Tetragonal Ta2CrOs from first principles

This crystal was built from Ta2CrRu (P4/mmm) by replacing Ru by Os.

Our DFT code relaxed the cell in r2SCAN, with our DFT code's soft PAW datasets, plane waves to 500 eV, Gaussian smearing of 0.1 eV. A copy was also relaxed with the hybrid HSE06 (our DFT code) and PBEsol (our DFT code).

Computing times, on virtual CPUs of a shared AMD EPYC server
Method | k-points | One run
r2SCAN (our DFT code) | 12×12×6 | 30 s on 1 CPU
r2SCAN (VASP) | 12×12×6 | not given
PBEsol (our DFT code) | 12×12×6 | 24 s on 1 CPU
OFR2 (VASP) | 12×12×6 | not given
r2SCAN (our DFT code, second run) | 12×12×6 | 20 s on 1 CPU
HSE06 (our DFT code) | 10×10×5 | 40 s on 2 CPUs
HISS (our DFT code) | 10×10×5 | 43 s on 2 CPUs
RPA@r2SCAN (VASP) | n/a | not given
PBEsol+DMFT (w2dynamics) | 18×18×8 | not given
One run is the wall time to compute the 4-atom cell from scratch, at fixed geometry with those k-points, plus any analysis of its bands, orbitals and charges, which differs between methods. The RPA's time for a cell covers about twenty starts of its program, on the primitive cell and several k-meshes, which count as one run. DMFT's k-points and times are for primitive cells, which can have fewer atoms, and one run covers its bands and all the iterations of its loop.

The properties listed below are for a state with no moment on Cr. HSE06 tends to make a metal's bands too wide and its moments too large, so a GGA is often nearer to measurement. The density of states is a broadened average over interpolated bands, and can be 20% or more from the value at the Fermi level itself.

Property | Method and value
Formation energy (eV/atom) | r2SCAN gives −0.284, HSE06 gives −0.223, PBEsol gives −0.263
Volume per atom (Å³) | r2SCAN gives 15.27, HSE06 gives 15.20, PBEsol gives 15.02
Bulk modulus (GPa) | r2SCAN gives 274, HSE06 gives 281, PBEsol gives 277
Density of states at E_F (states/eV per atom) | r2SCAN gives 0.32, HSE06 gives 0.19, PBEsol gives 0.39
Shear modulus (GPa) | r2SCAN gives 123, HSE06 gives 138, PBEsol gives 117
Debye temperature from elasticity (K) | r2SCAN gives 367, HSE06 gives 387, PBEsol gives 358

It has no band gap in r2SCAN, and the states at the Fermi level are mainly Cr d and Ta d. It has none in HSE06 or HISS either. Dynamical mean-field theory (PBEsol+DMFT in w2dynamics; U = 4.5 eV and J = 0.7 eV on Cr d) describes the paramagnet at 600 K. Such results depend on U and J. The paramagnet is a Fermi liquid. It has a mass enhancement of 1.1 and no large unscreened d moment.

At 0 K, PBEsol finds no imaginary vibration at the zone centre. The RPA's numerical error is about 5 meV per atom in a crystal with a clear gap and 15 in one without, or at times three times that, so it doesn't resolve smaller differences. Its formation energies count from magnetic elements whose own energies can be 0.1 to 0.2 eV per atom off. In RPA@r2SCAN (VASP), at the r2SCAN geometry, this crystal's formation energy from the elements is −0.300 eV/atom.

data_Ta2CrOs
_symmetry_space_group_name_H-M 'P4/mmm'
_symmetry_Int_Tables_number 123
_cell_length_a 3.118
_cell_length_b 3.118
_cell_length_c 6.282
_cell_angle_alpha 90
_cell_angle_beta 90
_cell_angle_gamma 90
loop_
_atom_site_label
_atom_site_fract_x
_atom_site_fract_y
_atom_site_fract_z
Cr1 0.5 0.5 0
Os1 0.5 0.5 0.5
Ta1 0 0 0.2394